Relaxed structures: La2Zr2GeO9

In La2Zr2GeO9, one O atom in 18 (site 7 of 7) was replaced by F or S. All runs used one cell of 28 atoms, in which the atoms and the lattice relaxed.

La2Zr2GeO9 (C2/m), relaxed in PBEsol:
{"group": "C2/m", "cell": {"a": 17.521, "b": 6.118, "c": 7.798, "beta": 110.75}, "sites": [["Ge", "4i", 0.1681, 0.5, 0.9904], ["La", "4i", 0.1045, 0, 0.681], ["La", "4i", 0.2111, 0, 0.3146], ["O", "4h", 0, 0.2724, 0.5], ["O", "4i", 0.0146, 0, 0.1859], ["O", "4i", 0.0216, 0.5, 0.1857], ["O", "4i", 0.154, 0.5, 0.7565], ["O", "4i", 0.2309, 0, 0.8704], ["O", "8j", 0.1249, 0.2535, 0.0379], ["O", "8j", 0.1651, 0.2497, 0.4865], ["Zr", "4g", 0, 0.2432, 0], ["Zr", "4i", 0.0844, 0.5, 0.4587]]}

F substituting for O (site 7 of 7) in La2Zr2GeO9 (C2/m), 1 in 18, relaxed in r2SCAN:
28
Lattice="0 6.117 0 -2.7752 0 7.2742 8.8617 -3.0585 0.1519" pbc="T T T"
Zr 0 1.473 0
Zr 0 4.616 0
Ge 5.872 0.017 0.17
O 2.106 1.57 0.306
O 2.097 4.568 0.342
O 4.386 3.042 0.971
O -0.354 -0.013 1.406
O -0.184 3.035 1.408
O 5.491 0.131 1.871
La 2.87 0.055 2.319
La 6.14 2.943 2.325
Zr 0.308 3.117 3.34
O 1.519 1.506 3.615
F -1.388 1.607 3.637
O -1.388 4.365 3.637
O 1.635 4.583 3.551
O 4.568 -1.552 3.811
O 4.451 1.525 3.875
Zr 5.779 0.059 4.086
La -0.054 -0.115 5.101
La 3.216 3.113 5.107
O 0.596 3.189 5.555
O 6.271 -0.024 6.018
O 6.441 3.046 6.02
O 1.701 -0.016 6.455
O 3.981 -1.488 7.12
O 3.99 1.51 7.084
Ge 0.214 3.075 7.256

F substituting for O (site 7 of 7) in La2Zr2GeO9 (C2/m), 1 in 18, relaxed in PBEsol:
28
Lattice="0 6.0872 0 -2.7497 0 7.23 8.8068 -3.0436 0.1611" pbc="T T T"
Zr 0 1.466 0
Zr 0 4.595 0
Ge 5.835 0.025 0.165
O 2.089 1.564 0.355
O 2.081 4.566 0.379
O 4.4 3.044 0.952
O -0.378 -0.011 1.397
O -0.215 3.024 1.395
O 5.465 0.165 1.877
La 2.87 0.05 2.312
La 6.1 2.897 2.34
Zr 0.309 3.086 3.318
O 1.632 4.556 3.527
O 1.515 1.48 3.616
F -1.375 1.582 3.615
O -1.375 4.339 3.615
O 4.542 -1.563 3.775
O 4.425 1.512 3.864
Zr 5.748 0.043 4.073
La -0.043 -0.146 5.051
La 3.187 3.093 5.079
O 0.592 3.209 5.514
O 6.272 -0.02 5.996
O 6.436 3.032 5.994
O 1.657 0 6.439
O 3.968 -1.48 7.037
O 3.976 1.522 7.012
Ge 0.222 3.068 7.226

S substituting for O (site 7 of 7) in La2Zr2GeO9 (C2/m), 1 in 18, relaxed in r2SCAN:
28
Lattice="0 6.3111 0 -3.0555 0 7.5889 8.9644 -3.1556 -0.1412" pbc="T T T"
Zr 0 1.521 0
Zr 0 4.765 0
O 6.849 -1.58 0.073
O 6.88 1.463 0.07
Ge 5.938 -0.066 0.19
O 4.109 3.142 0.996
O 0.286 -0.013 1.307
O 0.108 3.152 1.371
O 5.228 0.187 1.771
La 6.022 2.743 2.036
La 2.672 0.149 2.431
Zr 0.238 3.233 3.391
O 1.749 1.908 3.585
O 1.37 4.873 3.676
S -1.528 1.406 3.794
O 4.539 1.718 3.771
O -1.528 4.415 3.794
O 4.16 -1.248 3.863
Zr 5.671 0.077 4.057
La 3.237 3.305 5.017
La -0.113 -0.412 5.412
O 0.681 3.343 5.677
O 5.801 -0.004 6.077
O 5.623 3.142 6.14
O 1.8 -0.014 6.452
Ge -0.029 3.089 7.258
O -0.94 1.575 7.375
O -0.971 4.619 7.378

S substituting for O (site 7 of 7) in La2Zr2GeO9 (C2/m), 1 in 18, relaxed in PBEsol:
28
Lattice="0 6.2834 0 -3.0525 0 7.5739 8.9039 -3.1417 -0.1618" pbc="T T T"
Zr 0 1.511 0
Zr 0 4.745 0
O 6.8 -1.599 0.091
O 6.835 1.464 0.092
Ge 5.893 -0.075 0.192
O 4.069 3.127 1.002
O 0.32 -0.015 1.302
O 0.124 3.134 1.362
O 5.162 0.203 1.77
La 5.972 2.721 2.025
La 2.651 0.161 2.433
Zr 0.227 3.219 3.375
O 1.737 1.905 3.582
O 4.495 1.716 3.745
O 1.356 4.858 3.667
O 4.114 -1.237 3.83
S -1.526 1.402 3.787
O -1.526 4.403 3.787
Zr 5.624 0.078 4.037
La 3.2 3.303 4.979
La -0.121 -0.421 5.387
O 0.689 3.345 5.642
O 5.727 -0.008 6.05
O 5.531 3.127 6.11
O 1.783 -0.015 6.411
Ge -0.041 3.067 7.22
O -0.949 1.542 7.321
O -0.983 4.606 7.32
